Relaxed structures: GaAlSb2

In GaAlSb2, one Al atom in 10 was replaced by B, Ti or Hg. All runs used one cell of 40 atoms, in which the atoms and the lattice relaxed.

B substituting for Al in GaAlSb2 (I-42d), 1 in 10, relaxed in r2SCAN:
{"group": "I-4", "cell": {"a": 13.653, "c": 12.23}, "sites": [["Al", "2a", 0, 0, 0], ["Al", "8g", 0.0969, 0.3032, 0.4939], ["Al", "8g", 0.097, 0.8014, 0.7515], ["B", "2c", 0, 0.5, 0.25], ["Ga", "2b", 0, 0, 0.5], ["Ga", "2d", 0, 0.5, 0.75], ["Ga", "8g", 0.0984, 0.3038, 0.0059], ["Ga", "8g", 0.1027, 0.7944, 0.2506], ["Sb", "8g", 0.0448, 0.6345, 0.1397], ["Sb", "8g", 0.0473, 0.1491, 0.373], ["Sb", "8g", 0.0506, 0.6498, 0.6248], ["Sb", "8g", 0.0549, 0.1518, 0.8783], ["Sb", "8g", 0.2463, 0.7488, 0.8788]]}

B substituting for Al in GaAlSb2 (I-42d), 1 in 10, relaxed in PBEsol:
{"group": "I-4", "cell": {"a": 13.601, "c": 12.185}, "sites": [["Al", "2a", 0, 0, 0], ["Al", "8g", 0.0967, 0.8017, 0.7517], ["Al", "8g", 0.0968, 0.3034, 0.4934], ["B", "2c", 0, 0.5, 0.25], ["Ga", "2b", 0, 0, 0.5], ["Ga", "2d", 0, 0.5, 0.75], ["Ga", "8g", 0.0981, 0.3041, 0.0064], ["Ga", "8g", 0.1032, 0.7939, 0.2504], ["Sb", "8g", 0.0446, 0.6337, 0.1405], ["Sb", "8g", 0.0467, 0.1491, 0.3727], ["Sb", "8g", 0.0507, 0.6497, 0.6248], ["Sb", "8g", 0.0556, 0.152, 0.8787], ["Sb", "8g", 0.246, 0.7488, 0.8791]]}

Ti substituting for Al in GaAlSb2 (I-42d), 1 in 10, spin-polarized, relaxed in r2SCAN:
{"group": "I-4", "cell": {"a": 13.813, "c": 12.293}, "sites": [["Al", "2a", 0, 0, 0], ["Al", "8g", 0.1005, 0.2998, 0.4999], ["Al", "8g", 0.1012, 0.7988, 0.7495], ["Ga", "2b", 0, 0, 0.5], ["Ga", "2d", 0, 0.5, 0.75], ["Ga", "8g", 0.0998, 0.8029, 0.2497], ["Ga", "8g", 0.1004, 0.2992, 0.9995], ["Sb", "8g", 0.0486, 0.1507, 0.8746], ["Sb", "8g", 0.0498, 0.1493, 0.3751], ["Sb", "8g", 0.0502, 0.6487, 0.6244], ["Sb", "8g", 0.0505, 0.6546, 0.1244], ["Sb", "8g", 0.2481, 0.7502, 0.3746], ["Ti", "2c", 0, 0.5, 0.25]]}

Ti substituting for Al in GaAlSb2 (I-42d), 1 in 10, spin-polarized, relaxed in PBEsol:
{"group": "I-4", "cell": {"a": 13.746, "c": 12.261}, "sites": [["Al", "2a", 0, 0, 0], ["Al", "8g", 0.1004, 0.2998, 0.5001], ["Al", "8g", 0.1009, 0.7992, 0.7496], ["Ga", "2b", 0, 0, 0.5], ["Ga", "2d", 0, 0.5, 0.75], ["Ga", "8g", 0.0997, 0.8017, 0.2498], ["Ga", "8g", 0.1006, 0.2993, 0.9991], ["Sb", "8g", 0.0495, 0.1505, 0.8745], ["Sb", "8g", 0.0495, 0.6527, 0.1247], ["Sb", "8g", 0.0495, 0.1493, 0.3751], ["Sb", "8g", 0.0502, 0.6487, 0.6247], ["Sb", "8g", 0.2482, 0.7499, 0.3747], ["Ti", "2c", 0, 0.5, 0.25]]}

Hg substituting for Al in GaAlSb2 (I-42d), 1 in 10, relaxed in r2SCAN:
{"group": "I-4", "cell": {"a": 13.801, "c": 12.324}, "sites": [["Al", "2a", 0, 0, 0], ["Al", "8g", 0.1016, 0.7992, 0.7494], ["Al", "8g", 0.1017, 0.2996, 0.5021], ["Ga", "2b", 0, 0, 0.5], ["Ga", "2d", 0, 0.5, 0.75], ["Ga", "8g", 0.0982, 0.8008, 0.2486], ["Ga", "8g", 0.0994, 0.2987, 0.9987], ["Hg", "2c", 0, 0.5, 0.25], ["Sb", "8g", 0.0491, 0.15, 0.8735], ["Sb", "8g", 0.0499, 0.1501, 0.3758], ["Sb", "8g", 0.0504, 0.6488, 0.6247], ["Sb", "8g", 0.0512, 0.6554, 0.1203], ["Sb", "8g", 0.2466, 0.7486, 0.3734]]}

Hg substituting for Al in GaAlSb2 (I-42d), 1 in 10, relaxed in PBEsol:
{"group": "I-4", "cell": {"a": 13.75, "c": 12.278}, "sites": [["Al", "2a", 0, 0, 0], ["Al", "8g", 0.1017, 0.7992, 0.7494], ["Al", "8g", 0.1018, 0.2996, 0.5022], ["Ga", "2b", 0, 0, 0.5], ["Ga", "2d", 0, 0.5, 0.75], ["Ga", "8g", 0.0979, 0.8008, 0.2484], ["Ga", "8g", 0.0993, 0.2987, 0.9987], ["Hg", "2c", 0, 0.5, 0.25], ["Sb", "8g", 0.0493, 0.1501, 0.8734], ["Sb", "8g", 0.0498, 0.15, 0.3759], ["Sb", "8g", 0.0505, 0.6486, 0.6247], ["Sb", "8g", 0.0509, 0.655, 0.1206], ["Sb", "8g", 0.2462, 0.7484, 0.3733]]}
